Relaxed structures: LuAu

In LuAu, every Au atom was replaced by Mg or Hg. Each began in the structure of LuAu, and the atoms and the lattice relaxed within its symmetry.

LuMg (Pm-3m), relaxed in PBE (GPAW):
{"group": "Pm-3m", "cell": {"a": 3.717}, "sites": [["Lu", "1b", 0.5, 0.5, 0.5], ["Mg", "1a", 0, 0, 0]]}

LuHg (Pm-3m), held on the lattice of LuAu, relaxed in PBEsol (VASP):
{"group": "Pm-3m", "cell": {"a": 3.477}, "sites": [["Hg", "1a", 0, 0, 0], ["Lu", "1b", 0.5, 0.5, 0.5]]}
